Relaxed structures: ZrTa2

Films of ZrTa2 with (100) faces were cut to different thicknesses. Each has the bulk's composition, and bare surfaces. The in-plane lattice was held at the bulk's, and all atoms relaxed.

ZrTa2 (I4/mmm), relaxed in PBEsol (Quantum ESPRESSO):
{"group": "I4/mmm", "cell": {"a": 3.348, "c": 10.255}, "sites": [["Ta", "4e", 0, 0, 0.1806], ["Zr", "2b", 0, 0, 0.5]]}

The (100) surface of ZrTa2 (I4/mmm), 5.0 Å film, relaxed in PBEsol (Quantum ESPRESSO):
9
Lattice="10.255 0 0 0 3.3478 0 0 0 16.3489" pbc="T T F"
Zr 0 1.674 6.498
Ta 3.241 1.674 6.778
Ta 7.014 1.674 6.778
Ta 1.67 0 8.174
Zr 5.127 0 8.174
Ta 8.585 0 8.174
Ta 3.241 1.674 9.571
Ta 7.014 1.674 9.571
Zr 0 1.674 9.851

The (100) surface of ZrTa2 (I4/mmm), 6.7 Å film, relaxed in PBEsol (Quantum ESPRESSO):
12
Lattice="10.255 0 0 0 3.3478 0 0 0 18.0233" pbc="T T F"
Zr 0 1.674 6.503
Ta 3.01 1.674 6.761
Ta 7.245 1.674 6.761
Zr 5.127 0 7.915
Ta 1.627 0 8.31
Ta 8.628 0 8.31
Ta 3.501 1.674 9.713
Ta 6.754 1.674 9.713
Zr 0 1.674 10.108
Ta 2.118 0 11.262
Ta 8.137 0 11.262
Zr 5.127 0 11.52

The (100) surface of ZrTa2 (I4/mmm), 8.4 Å film, relaxed in PBEsol (Quantum ESPRESSO):
15
Lattice="10.255 0 0 0 3.3478 0 0 0 19.6978" pbc="T T F"
Zr 0 1.674 6.469
Ta 3.258 1.674 6.778
Ta 6.997 1.674 6.778
Ta 1.718 0 8.139
Ta 8.537 0 8.139
Zr 5.127 0 8.185
Zr 0 1.674 9.849
Ta 3.291 1.674 9.849
Ta 6.964 1.674 9.849
Zr 5.127 0 11.513
Ta 1.718 0 11.559
Ta 8.537 0 11.559
Ta 3.258 1.674 12.92
Ta 6.997 1.674 12.92
Zr 0 1.674 13.229
